TbFe3NiC (P6/mmm)

The starting structure is that of PrNi4B (P6/mmm), with Pr replaced by Tb, the Ni on one of its sites replaced by Fe, and B replaced by C.

Method
VASP relaxed the atoms and the lattice in PBE, with PBE PAW potentials (C, Fe_pv, Ni_pv, Tb_3), a 520 eV cutoff, Gaussian smearing of 0.1 eV and 6×6×4 k-points along the computed cell's own vectors. The spins are collinear and spin–orbit coupling is left out, so no moment has an orbital part. An atom's moment is the part within a sphere round it, so the atoms' moments needn't add up to the cell's. In a test, such moments on V to Ni lay typically 0.2 to 0.4 μB from measured ordered moments. In a test, a search of spin orders like the one below ended with antiparallel spins for three in four known antiferromagnets, and with parallel ones for seven in eight ferromagnets.

Computing times, on virtual CPUs of a shared server
Method | k-points | Work | Runs | Total CPU time
PBE (VASP) | 6×6×4 | 1 cell of 12 atoms, relaxed | 7 | 9.2 h
A total includes any relaxation, mostly from another method's geometry, and further runs for band edges, spin states, other properties or references, whose cells and meshes can differ.

The 4f electrons of Tb are frozen in the core, as in Tb³⁺, so no computed moment includes theirs. By Hund's rules the free ion has 9 μB, from spin and orbit together, and a crystal's field can lower that. The PBE formation energy is against the pure elements, each relaxed by the same method, and has no fitted corrections. In a test on known compounds, such values lay typically 0.05 eV per atom from measured enthalpies, and over 0.18 in one case of ten. It doesn't show whether the crystal is stable against other compounds.

Results
Net spin moment of the 12-atom cell, without the 4f electrons of Tb: PBE gives 9.73 μB
Formation energy: PBE gives −0.131 eV/atom
Volume: PBE gives 12.39 Å³ per atom

In PBE the state given has parallel spins, and no gap or one of under 0.1 eV. Its spins started with sizes of 3 μB on Fe and 1.5 μB on Ni. The crystal was first relaxed from a start with parallel spins, and two other patterns of signs were then tried at that geometry. The first state is the one given. The nearest other had antiparallel spins that cancel, and lay 18 meV per atom of Fe or Ni above it. An order that wasn't tried may lie lower. The relaxation kept the symmetry of the atoms and their starting spins. Any distortions of under 0.02 Å were then averaged out.

Structure
The crystal is hexagonal (P6/mmm). Its 12-atom cell in JSON:
{"lattice_angstrom": [[5.0343, 0.0, 0.0], [-2.5171, 4.3598, 0.0], [0.0, 0.0, 6.7747]], "species": ["C", "C", "Fe", "Fe", "Fe", "Fe", "Fe", "Fe", "Ni", "Ni", "Tb", "Tb"], "fractional": [[0.6667, 0.3333, 0.5], [0.3333, 0.6667, 0.5], [0.5, 0.5, 0.7012], [0.5, 0.0, 0.7012], [0.0, 0.5, 0.7012], [0.5, 0.5, 0.2988], [0.5, 0.0, 0.2988], [0.0, 0.5, 0.2988], [0.6667, 0.3333, 0.0], [0.3333, 0.6667, 0.0], [0.0, 0.0, 0.0], [0.0, 0.0, 0.5]]}

Spin moments in μB, without the 4f electrons of Tb, in the same order of atoms:
PBE: −0.08 −0.08 1.62 1.62 1.62 1.62 1.62 1.62 0.52 0.52 −0.30 −0.31